Relaxed structures: CdBi2PbO6

In CdBi2PbO6, one O atom in 24 (site 1 of 2) was replaced by H, N or F. All runs used one cell of 40 atoms, in which the atoms and the lattice relaxed.

CdBi2PbO6 (R3), relaxed in HSE06:
{"group": "R3", "cell": {"a": 5.964, "c": 15.06}, "sites": [["Bi", "3a", 0, 0, 0.2082], ["Bi", "3a", 0, 0, 0.7083], ["Cd", "3a", 0, 0, 0.4896], ["O", "9b", 0.0278, 0.423, 0.2768], ["O", "9b", 0.0347, 0.7546, 0.1072], ["Pb", "3a", 0, 0, 0.0002]]}

CdBi2PbO6 (R3), relaxed in PBEsol:
{"group": "R3", "cell": {"a": 5.938, "c": 14.836}, "sites": [["Bi", "3a", 0, 0, 0.286], ["Bi", "3a", 0, 0, 0.7854], ["Cd", "3a", 0, 0, 0.51], ["O", "9b", 0.0764, 0.6914, 0.5602], ["O", "9b", 0.0774, 0.3634, 0.0596], ["Pb", "3a", 0, 0, 0.001]]}

H substituting for O (site 1 of 2) in CdBi2PbO6 (R3), 1 in 24, spin-polarized, relaxed in HSE06 (doubtful: the cells may differ in a second way, such as a distortion that only some of them made, so their differences needn't come from the stated change):
40
Lattice="5.8172 -3.3376 4.975 0.0802 7.1081 5.1804 -5.9441 -3.5038 5.0115" pbc="T T T"
Cd -3.009 -1.666 2.622
Cd 2.905 -1.602 2.634
Cd 0.09 3.672 2.79
O 0.892 -2.2 3.295
O -2.408 0.318 3.407
O 1.411 1.964 3.451
Bi 0.004 0.112 4.478
Pb -0.077 -3.379 4.975
Pb -2.976 1.78 5.213
O 1.843 -3.815 5.744
O -4.076 -3.973 5.777
O 5.141 -1.54 5.779
O -0.53 -1.528 5.87
O 1.648 0.472 5.925
O 2.451 3.775 5.908
O -0.992 1.285 5.972
O -1.213 5.63 6.012
O -4.249 0.085 6.088
Bi 3.108 -1.538 6.85
Bi -3.009 -1.602 6.894
Bi 0.027 3.663 7.027
Cd 0.031 0.139 7.762
O 0.744 -5.567 8.317
O -2.056 -0.415 8.413
O 3.885 -0.301 8.37
H 1.148 -1.141 8.536
O -5.129 2.123 8.524
O 4.341 3.865 8.489
O -2.287 -3.245 8.621
O 0.616 2.168 8.589
O -1.54 3.865 8.565
Bi -0.215 -3.419 9.417
Bi -2.93 1.893 9.509
Bi 2.87 1.964 9.482
Pb -3 -1.605 10.065
Pb 5.87 3.69 10.063
O -1.111 -2.11 10.907
O 2.314 0.51 11.012
O -1.261 2.268 11.082
Bi -0.036 0.316 11.942

H substituting for O (site 1 of 2) in CdBi2PbO6 (R3), 1 in 24, spin-polarized, relaxed in PBEsol:
40
Lattice="5.8959 -3.4094 4.9599 0.0388 6.9213 4.984 -5.9302 -3.4741 4.9564" pbc="T T T"
Cd -2.988 -1.702 2.605
Cd 2.946 -1.718 2.62
Cd 0.052 3.496 2.656
O 0.897 -2.116 3.346
O -2.345 0.274 3.34
O 1.377 1.83 3.369
Bi 0.029 0.023 4.296
Pb 0.007 -3.413 4.963
Pb -2.938 1.688 5.132
O 5.148 -1.57 5.746
O -4.02 -3.866 5.8
O 1.955 -3.763 5.788
O 1.694 0.275 5.819
O 2.371 3.643 5.841
O -1.245 5.416 5.829
O -0.586 -1.554 5.855
O -4.318 -0.012 5.889
O -0.909 1.296 5.924
Bi -2.958 -1.763 6.722
Bi 3.087 -1.662 6.722
Bi 0.028 3.458 6.756
Cd 0.059 -0.034 7.62
O 0.811 -5.545 8.305
O -2.057 -0.417 8.311
O 3.899 -0.364 8.321
O -5.126 2.002 8.279
O 4.337 3.582 8.311
O -2.251 -3.255 8.4
H 1.171 -1.297 8.44
O 0.685 2.005 8.37
O -1.58 3.623 8.365
Bi -0.065 -3.484 9.231
Bi -2.9 1.747 9.228
Bi 2.951 1.753 9.225
Pb -2.954 -1.705 9.923
O -1.03 -2.138 10.792
O -1.257 2.029 10.846
O 2.29 0.344 10.864
Bi 0.003 0.063 11.644
Pb -0.003 -0.022 14.836

H substituting for O (site 1 of 2) in CdBi2PbO6 (R3), 1 in 24, spin-polarized, relaxed in r2SCAN:
40
Lattice="5.879 -3.3939 4.9254 0.0633 7.0468 5.0279 -5.9555 -3.5115 4.9357" pbc="T T T"
Cd -2.998 -1.688 2.593
Cd 2.937 -1.684 2.606
Cd 0.07 3.596 2.7
O 0.891 -2.183 3.28
O -2.389 0.308 3.337
O 1.392 1.905 3.379
Bi 0.023 0.073 4.332
Pb -0.027 -3.412 4.937
Pb -2.972 1.742 5.138
O -4.047 -3.953 5.735
O 1.926 -3.815 5.702
O 5.176 -1.563 5.725
O -0.541 -1.546 5.832
O 1.666 0.38 5.835
O 2.434 3.74 5.831
O -4.326 0.01 5.896
O -0.95 1.287 5.888
O -1.229 5.547 5.865
Bi -2.985 -1.719 6.731
Bi 3.131 -1.612 6.699
Bi 0.029 3.569 6.801
Cd 0.047 0.036 7.628
O 0.788 -5.599 8.231
O -2.075 -0.434 8.273
O 3.896 -0.353 8.27
O -5.127 2.064 8.304
O 4.372 3.738 8.32
O -2.303 -3.263 8.415
O 0.65 2.089 8.395
O -1.561 3.756 8.38
H 1.132 -1.221 8.485
Bi -0.127 -3.472 9.218
Bi 2.922 1.87 9.236
Bi -2.913 1.824 9.253
Pb -2.984 -1.669 9.917
O -1.071 -2.166 10.755
O 2.32 0.452 10.836
O -1.251 2.156 10.871
Bi 0.003 0.19 11.654
Pb -0.022 0.067 14.821

N substituting for O (site 1 of 2) in CdBi2PbO6 (R3), 1 in 24, spin-polarized, relaxed in HSE06 (doubtful: the cells may differ in a second way, such as a distortion that only some of them made, so their differences needn't come from the stated change):
40
Lattice="5.7652 -3.2108 4.9029 0.0867 7.0735 5.2496 -6.0935 -3.5012 5.0954" pbc="T T T"
Cd 2.836 -1.485 2.605
Cd -3.104 -1.657 2.697
Cd -0.009 3.636 2.793
O 0.82 -2.118 3.289
O 1.412 2.023 3.429
O -2.312 0.165 3.689
Bi -0.24 0.05 4.41
Pb 2.885 1.885 5.052
O 1.711 -3.801 5.77
O -0.665 -1.529 5.822
O -4.209 -3.964 5.862
O 2.438 3.767 5.903
O -1.136 1.314 5.961
O 1.7 0.473 6.092
O -4.247 0.342 6.248
O -1.177 5.657 6.215
Bi 2.767 -1.35 6.845
Bi -3.197 -1.462 6.957
Bi -0.07 3.813 7.042
Cd -0.212 0.314 7.803
O 0.638 -5.471 8.296
O 3.74 -0.224 8.371
N 1.227 -1.243 8.46
O -2.212 -0.367 8.491
O 4.342 3.993 8.485
O -1.584 3.847 8.581
O -2.422 -3.182 8.709
O 0.609 2.178 8.724
O -5.323 1.995 8.844
Bi -0.357 -3.241 9.422
Bi 2.742 2.025 9.512
Bi -3.223 1.845 9.585
Pb 2.714 -1.451 10.078
Pb 5.82 3.847 10.106
Pb -0.13 3.682 10.21
O -0.726 -4.824 10.805
O -1.265 -2.016 10.947
O 2.321 0.458 10.942
O -1.337 2.263 11.238
Bi -0.248 0.462 12.03

N substituting for O (site 1 of 2) in CdBi2PbO6 (R3), 1 in 24, spin-polarized, relaxed in PBEsol:
40
Lattice="5.8954 -3.3927 4.947 0.0074 6.8378 4.974 -5.9543 -3.4352 4.9877" pbc="T T T"
Cd -2.987 -1.716 2.628
Cd 2.934 -1.675 2.615
Cd -0.008 3.416 2.641
O 0.877 -2.087 3.353
O -2.226 0.21 3.403
O 1.39 1.81 3.363
Bi -0.039 -0.008 4.271
Pb 5.878 -3.375 4.942
Pb 2.961 1.711 4.977
O 1.879 -3.803 5.835
O -0.635 -1.547 5.833
O 5.282 -1.49 5.797
O 2.335 3.585 5.839
O -1.294 5.372 5.845
O -4.045 -3.8 5.858
O -4.258 0.149 5.941
O 1.683 0.253 5.884
O -1.087 1.297 5.885
Bi -2.994 -1.685 6.741
Bi 2.879 -1.726 6.747
Bi -0.023 3.416 6.735
Cd -0.028 -0.016 7.643
O 0.823 -5.416 8.345
O 3.832 -0.376 8.331
O -1.616 3.54 8.341
O 4.311 3.566 8.311
O -2.186 -3.188 8.407
N 1.278 -1.636 8.391
O -2.108 -0.387 8.367
O -5.249 1.986 8.36
O 0.659 1.978 8.352
Bi -0.017 -3.386 9.247
Bi -3.001 1.701 9.243
Bi 2.935 1.709 9.221
Pb 2.892 -1.705 9.949
Pb -0.034 3.422 9.935
O -1.03 -2.062 10.82
O 2.32 0.197 10.841
O -1.343 1.962 10.834
Bi -0.056 0.035 11.689

N substituting for O (site 1 of 2) in CdBi2PbO6 (R3), 1 in 24, spin-polarized, relaxed in r2SCAN:
40
Lattice="5.8772 -3.3439 4.9108 0.0458 6.9138 5.0115 -6.0334 -3.4869 4.998" pbc="T T T"
Cd -3.057 -1.725 2.646
Cd 2.908 -1.622 2.599
Cd -0.009 3.471 2.668
O 0.855 -2.121 3.324
O 1.426 1.874 3.356
O -2.272 0.187 3.466
Bi -0.09 -0.001 4.271
Pb 5.851 -3.336 4.903
Pb -3.019 1.697 5.04
Pb 2.96 1.747 4.981
O 5.379 -1.416 5.744
O -4.141 -3.91 5.831
O 1.805 -3.826 5.796
O -0.637 -1.53 5.791
O 2.414 3.648 5.813
O 1.682 0.302 5.898
O -1.091 1.298 5.864
O -1.286 5.488 5.908
O -4.248 0.199 6.025
Bi 2.858 -1.647 6.742
Bi -3.082 -1.624 6.765
Bi -0.027 3.52 6.786
Cd -0.093 0.069 7.619
O 0.742 -5.48 8.288
O -2.149 -0.427 8.347
O 3.806 -0.354 8.287
O -1.597 3.626 8.348
O 4.355 3.703 8.297
N 1.276 -1.515 8.37
O -5.314 1.968 8.433
O 0.638 2.036 8.387
O -2.26 -3.233 8.474
Bi -0.13 -3.37 9.241
Bi -3.076 1.715 9.288
Bi 2.897 1.802 9.256
Pb -0.072 3.486 9.964
O -1.107 -2.081 10.806
O 2.359 0.276 10.807
O -1.373 2.037 10.866
Bi -0.121 0.115 11.727

F substituting for O (site 1 of 2) in CdBi2PbO6 (R3), 1 in 24, spin-polarized, relaxed in PBEsol:
40
Lattice="5.9993 -3.4697 4.9974 0.0096 6.8756 4.9424 -5.9488 -3.4515 4.9498" pbc="T T T"
Cd -2.987 -1.722 2.622
Cd 3.041 -1.758 2.666
Cd 0.002 3.436 2.66
O -2.346 0.272 3.326
O 0.992 -2.112 3.43
O 1.398 1.826 3.375
Bi 0.09 -0.01 4.24
Pb 0 6.801 4.909
Pb 0.04 -3.419 5.006
Pb -2.894 1.677 5.14
O 5.264 -1.656 5.836
O -0.595 -1.536 5.844
O -4.385 0.026 5.849
O 1.718 0.199 5.803
O -0.798 1.4 5.813
O 2.423 3.579 5.846
O -1.316 5.377 5.801
O -4.052 -3.877 5.855
O 1.966 -3.818 5.863
Bi -2.979 -1.784 6.721
Bi 3.145 -1.757 6.749
Bi 0.071 3.471 6.745
Cd -0.047 0.082 7.498
O -2.059 -0.407 8.308
O 3.92 -0.425 8.347
O -5.206 1.969 8.252
O 0.722 1.988 8.342
O 4.398 3.512 8.343
O -1.559 3.577 8.334
O 0.931 -5.619 8.379
O -2.257 -3.22 8.354
F 1.266 -1.517 8.368
Bi -2.917 1.709 9.233
Bi 2.978 1.678 9.238
Bi 0.008 -3.566 9.293
Pb -2.927 -1.752 9.924
O -1.01 -2.188 10.808
O 2.313 0.244 10.847
O -1.274 1.971 10.805
Bi 0.051 -0.038 11.673

F substituting for O (site 1 of 2) in CdBi2PbO6 (R3), 1 in 24, spin-polarized, relaxed in r2SCAN:
40
Lattice="6.1552 -3.5833 5.0751 -0.0209 6.8868 4.9076 -5.91 -3.4177 4.8967" pbc="T T T"
Cd -2.937 -1.736 2.616
Cd 3.16 -1.846 2.719
Cd 0.018 3.409 2.658
O -2.426 0.305 3.285
O 1.091 -2.162 3.449
O 1.439 1.822 3.383
Bi 0.185 -0.025 4.249
Pb -0.029 6.821 4.878
Pb 0.155 -3.452 5.017
Pb -2.849 1.701 5.133
O -4.435 0.112 5.741
O -1.405 5.441 5.717
O -4.026 -3.895 5.795
O 1.773 0.181 5.76
O -0.743 1.352 5.787
O 2.052 -3.936 5.87
O 5.406 -1.77 5.926
O -0.476 -1.589 5.864
O 2.488 3.524 5.865
Bi -2.883 -1.808 6.706
Bi 0.133 3.434 6.741
Bi 3.302 -1.849 6.83
Cd 0.071 0.025 7.494
O -5.263 2.032 8.129
O -2.221 -3.203 8.256
O -1.966 -0.433 8.273
O 0.753 1.99 8.281
O -1.512 3.591 8.309
O 1.118 -5.71 8.422
O 4.085 -0.552 8.41
O 4.502 3.46 8.392
F 1.383 -1.523 8.465
Bi -2.85 1.733 9.205
Bi 0.177 -3.62 9.326
Bi 3.095 1.616 9.281
Pb -2.8 -1.753 9.882
O -1.261 1.996 10.719
O -0.923 -2.268 10.779
O 2.47 0.149 10.876
Bi 0.208 -0.123 11.688
